Te2Se7 (P1)

Te2Se7 was built from Te (P3221) by replacing 77.8% of the Te by Se in an ordered pattern.

VASP relaxed the cell in PBEsol, with PBE PAW potentials (Se, Te), a 370 eV cutoff, Gaussian smearing of 0.02 eV. That geometry also served for the hybrid HSE06@PBE (GPAW) and SCAN (VASP). A copy was also relaxed with the machine-learned potential PET-OMAD-S.

Computing times, on virtual CPUs of a shared server
Method | k-points | One run
PBEsol (VASP) | 5×5×5 | not given
SCAN (VASP) | 5×5×5 | not given
HSE06@PBE (GPAW) | 3×3×3 | 1.8 min on 2 CPUs
PET-OMAD-S | n/a | under 1 s on 1 CPU
One run is the wall time to compute the 9-atom cell from scratch, at fixed geometry with those k-points, plus any analysis of its bands, orbitals and charges, which differs between methods.

Spin-orbit coupling is left out of the properties listed below, though the crystal holds Te. In SCAN, the conduction edge lies off the points of symmetry and was only roughly located, which at times puts the electron mass 10% or more off.

data_Te2Se7
_symmetry_space_group_name_H-M 'P1'
_symmetry_Int_Tables_number 1
_cell_length_a 6.67
_cell_length_b 6.699
_cell_length_c 6.749
_cell_angle_alpha 63.39
_cell_angle_beta 63.96
_cell_angle_gamma 63.71
loop_
_atom_site_label
_atom_site_fract_x
_atom_site_fract_y
_atom_site_fract_z
Se1 0.7224 0.9667 0.9743
Se2 0.3844 0.6515 0.6406
Se3 0.0515 0.3188 0.2982
Se4 0.8604 0.6151 0.86
Te1 0.5372 0.2595 0.5388
Te2 0.2019 0.9263 0.2014
Se5 0.7491 0.7515 0.5064
Se6 0.4171 0.4163 0.1566
Se7 0.0759 0.0943 0.8236

Te has 6 Se at 2.64 to 3.21 Å.

At 0 K, PET-OMAD-S finds no imaginary vibration in a supercell of 72 atoms.

Band gap (eV): PBEsol gives 0.18, HSE06@PBE gives 0.69, SCAN gives 0.38
Formation energy (eV/atom): PBEsol gives −0.008, PET-OMAD-S gives −0.004
Volume per atom (Å³): PBEsol gives 25.62, PET-OMAD-S gives 25.54
Bulk modulus (GPa): PET-OMAD-S gives 30
Harmonic-mean electron mass (m_e): SCAN gives 0.081

The PBEsol gap is so narrow that the bands may be crossed or inverted.